Relaxed structures: CdCo2F6

Films of CdCo2F6 were cut with (10-10), (11-20) or (10-11) faces. Each has the bulk's composition, and bare surfaces. Indices refer to the conventional cell of the ordered crystal (P-31m). The in-plane lattice was held at the bulk's, and all atoms relaxed.

The (11-20) surface of CdCo2F6 (P-31m), 10.3 Å film, spin-polarized, relaxed in HSE06:
36
Lattice="9.2333 0 0 0 4.7466 0 0 0 22.5647" pbc="T T F"
F 0 3.164 6.287
F 2.97 3.614 6.455
F 6.264 3.614 6.455
Co 1.556 2.55 7.261
Co 7.677 2.55 7.261
Cd 4.617 4.667 7.368
F 0 1.35 8.06
F 3.022 1.376 8.119
F 6.211 1.376 8.119
F 1.603 3.472 9.077
F 7.631 3.472 9.077
F 4.617 3.442 9.22
Cd 0 0.055 9.927
Co 3.074 2.343 9.95
Co 6.159 2.343 9.95
F 4.617 1.262 10.746
F 1.599 1.313 10.87
F 7.634 1.313 10.87
F 3.017 3.433 11.695
F 6.216 3.433 11.695
F 0 3.485 11.819
Co 1.542 2.404 12.614
Co 7.691 2.404 12.614
Cd 4.617 4.691 12.638
F 0 1.305 13.344
F 3.014 1.275 13.488
F 6.219 1.275 13.488
F 1.595 3.371 14.446
F 7.639 3.371 14.446
F 4.617 3.397 14.504
Cd 0 0.079 15.197
Co 3.061 2.196 15.303
Co 6.173 2.196 15.303
F 1.647 1.133 16.109
F 7.586 1.133 16.109
F 4.617 1.583 16.277

The (11-20) surface of CdCo2F6 (P-31m), 10.3 Å film, spin-polarized, relaxed in PBEsol:
36
Lattice="8.9599 0 0 0 4.89 0 0 0 22.5647" pbc="T T F"
F 0 3.234 6.395
F 2.884 3.705 6.568
F 6.076 3.705 6.568
Co 1.526 2.624 7.372
Co 7.434 2.624 7.372
Cd 4.48 4.822 7.495
F 0 1.389 8.114
F 2.919 1.405 8.209
F 6.041 1.405 8.209
F 1.573 3.575 9.148
F 7.387 3.575 9.148
F 4.48 3.561 9.308
Cd 0 0.058 9.929
Co 2.995 2.414 10.008
Co 5.965 2.414 10.008
F 4.48 1.273 10.765
F 1.559 1.335 10.873
F 7.401 1.335 10.873
F 2.921 3.555 11.691
F 6.039 3.555 11.691
F 0 3.617 11.799
Co 1.485 2.476 12.557
Co 7.474 2.476 12.557
Cd 4.48 4.832 12.635
F 0 1.329 13.256
F 2.907 1.315 13.417
F 6.053 1.315 13.417
F 1.561 3.485 14.356
F 7.399 3.485 14.356
F 4.48 3.501 14.451
Cd 0 0.068 15.07
Co 2.954 2.266 15.192
Co 6.006 2.266 15.192
F 1.596 1.185 15.997
F 7.364 1.185 15.997
F 4.48 1.656 16.17

The (11-20) surface of CdCo2F6 (P-31m), 10.3 Å film, spin-polarized, relaxed in r2SCAN:
36
Lattice="9.1777 0 0 0 4.7063 0 0 0 22.5647" pbc="T T F"
F 0 3.188 6.33
F 2.948 3.572 6.476
F 6.229 3.572 6.476
Co 1.542 2.528 7.286
Co 7.636 2.528 7.286
Cd 4.589 4.636 7.393
F 0 1.338 8.065
F 2.992 1.35 8.145
F 6.185 1.35 8.145
F 1.605 3.448 9.095
F 7.573 3.448 9.095
F 4.589 3.418 9.238
Cd 0 0.054 9.928
Co 3.058 2.317 9.962
Co 6.12 2.317 9.962
F 4.589 1.236 10.751
F 1.59 1.292 10.878
F 7.588 1.292 10.878
F 2.999 3.414 11.687
F 6.179 3.414 11.687
F 0 3.471 11.813
Co 1.531 2.389 12.603
Co 7.647 2.389 12.603
Cd 4.589 4.653 12.637
F 0 1.289 13.327
F 2.984 1.258 13.469
F 6.194 1.258 13.469
F 1.596 3.356 14.419
F 7.581 3.356 14.419
F 4.589 3.368 14.5
Cd 0 0.07 15.171
Co 3.047 2.178 15.278
Co 6.13 2.178 15.278
F 1.64 1.135 16.089
F 7.537 1.135 16.089
F 4.589 1.519 16.235

The (10-11) surface of CdCo2F6 (P-31m), 13.2 Å film, spin-polarized, relaxed in HSE06:
36
Lattice="7.1349 -0.0782 0 -1.937 4.9665 0 0 0 25.4167" pbc="T T F"
F 5.378 3.87 6.528
F 3.083 2.217 6.882
Co 4.994 2.098 7.235
F -0.056 1.93 7.436
F 5.039 0.164 7.736
Cd 1.584 3.433 7.809
Co 7.121 -0.049 8.174
F 0.085 4.858 8.623
F 5.007 3.041 9.05
F 2.092 2.66 9.839
F -0.057 0.888 10.051
Co 1.942 0.738 10.498
F 3.966 0.532 10.793
Cd 5.53 2.151 11.034
F -0.028 3.832 11.288
Co 1.98 3.622 11.625
F 3.996 3.538 11.966
F 1.858 1.696 12.316
F 6.045 1.387 13.101
F 1.97 4.511 13.45
Co 3.987 4.427 13.792
F -1.141 4.295 14.129
Cd 2.373 0.932 14.383
F 3.937 2.551 14.623
Co 5.961 2.345 14.919
F 0.826 2.273 15.365
F 5.812 0.423 15.578
F 2.897 0.041 16.367
F -1.254 3.269 16.793
Co 0.782 3.132 17.243
Cd 4.382 4.616 17.608
F 2.864 2.918 17.681
F 0.824 1.23 17.981
Co 2.909 0.984 18.182
F 4.82 0.865 18.535
F 0.588 4.179 18.888

The (10-11) surface of CdCo2F6 (P-31m), 13.2 Å film, spin-polarized, relaxed in PBEsol:
36
Lattice="7.1184 0 0 -1.8796 4.8194 0 0 0 25.4167" pbc="T T F"
F -1.381 4.056 6.478
F 3.437 2.409 6.85
Co 5.323 2.358 7.255
F 0.244 2.036 7.449
F 5.287 0.421 7.748
Cd 1.903 3.523 7.817
Co 0.196 0.125 8.171
F 2.227 0.037 8.606
F 5.189 3.14 9.093
F 2.307 2.697 9.836
F 0.101 0.937 10.037
Co 2.083 0.804 10.486
F 4.087 0.61 10.781
Cd 5.659 2.189 11.055
F 0.096 3.787 11.3
Co 2.087 3.59 11.623
F 4.083 3.521 11.956
F 1.873 1.691 12.305
F 6.046 1.397 13.112
F 1.956 4.387 13.46
Co 3.953 4.318 13.794
F -1.175 4.121 14.117
Cd 2.26 0.9 14.362
F 3.832 2.478 14.636
Co 5.836 2.285 14.93
F 0.7 2.151 15.38
F 5.612 0.392 15.581
F 0.85 4.768 16.324
F 5.692 3.052 16.811
Co 0.604 2.964 17.245
Cd 4.137 4.385 17.6
F 2.632 2.667 17.669
F 0.557 1.052 17.968
Co 2.596 0.73 18.162
F 4.482 0.68 18.567
F 0.302 3.852 18.939

The (10-11) surface of CdCo2F6 (P-31m), 13.2 Å film, spin-polarized, relaxed in r2SCAN:
36
Lattice="7.0836 -0.081 0 -1.9253 4.9366 0 0 0 25.4167" pbc="T T F"
F 5.33 3.849 6.563
F 3.059 2.166 6.924
Co 4.956 2.082 7.274
F -0.067 1.923 7.476
F 4.999 0.154 7.781
Cd 1.57 3.411 7.841
Co 7.062 -0.055 8.212
F 0.079 4.831 8.647
F 4.954 3.028 9.082
F 2.089 2.638 9.856
F -0.064 0.875 10.078
Co 1.927 0.727 10.513
F 3.942 0.518 10.79
Cd 5.486 2.13 11.046
F -0.034 3.804 11.307
Co 1.964 3.595 11.631
F 3.971 3.518 11.967
F 1.838 1.679 12.319
F 6.008 1.38 13.098
F 1.948 4.478 13.449
Co 3.956 4.401 13.785
F -1.13 4.274 14.11
Cd 2.359 0.93 14.371
F 3.903 2.542 14.627
Co 5.919 2.333 14.903
F 0.826 2.266 15.339
F 5.756 0.422 15.561
F 2.891 0.031 16.335
F -1.243 3.246 16.77
Co 0.783 3.115 17.205
F 2.846 2.906 17.636
Cd 4.35 4.586 17.576
F 0.828 1.217 17.941
Co 2.889 0.977 18.143
F 4.787 0.893 18.493
F 0.59 4.147 18.854
